Relaxed structures: TiV4W

In TiV4W, one W atom in 4 was replaced by Cr or Nb. All runs used one cell of 24 atoms, in which the atoms and the lattice relaxed.

Cr substituting for W in TiV4W (F-43m), 1 in 4, relaxed in r2SCAN (VASP):
{"group": "P-43m", "cell": {"a": 6.987}, "sites": [["Cr", "1b", 0.5, 0.5, 0.5], ["Ti", "4e", 0.2499, 0.2499, 0.7501], ["V", "4e", 0.1254, 0.1254, 0.1254], ["V", "12i", 0.1268, 0.3767, 0.3767], ["W", "3d", 0, 0, 0.5]]}

Cr substituting for W in TiV4W (F-43m), 1 in 4, relaxed in PBEsol (VASP):
{"group": "P-43m", "cell": {"a": 6.933}, "sites": [["Cr", "1b", 0.5, 0.5, 0.5], ["Ti", "4e", 0.2502, 0.2502, 0.7498], ["V", "4e", 0.1254, 0.1254, 0.1254], ["V", "12i", 0.1268, 0.3764, 0.3764], ["W", "3d", 0, 0, 0.5]]}

Nb substituting for W in TiV4W (F-43m), 1 in 4, relaxed in r2SCAN (VASP):
{"group": "P-43m", "cell": {"a": 7.03}, "sites": [["Nb", "1b", 0.5, 0.5, 0.5], ["Ti", "4e", 0.2486, 0.2486, 0.7514], ["V", "4e", 0.1243, 0.1243, 0.1243], ["V", "12i", 0.1215, 0.3734, 0.3734], ["W", "3d", 0, 0, 0.5]]}

Nb substituting for W in TiV4W (F-43m), 1 in 4, relaxed in PBEsol (VASP):
{"group": "P-43m", "cell": {"a": 6.972}, "sites": [["Nb", "1b", 0.5, 0.5, 0.5], ["Ti", "4e", 0.2484, 0.2484, 0.7516], ["V", "4e", 0.1245, 0.1245, 0.1245], ["V", "12i", 0.1219, 0.3736, 0.3736], ["W", "3d", 0, 0, 0.5]]}
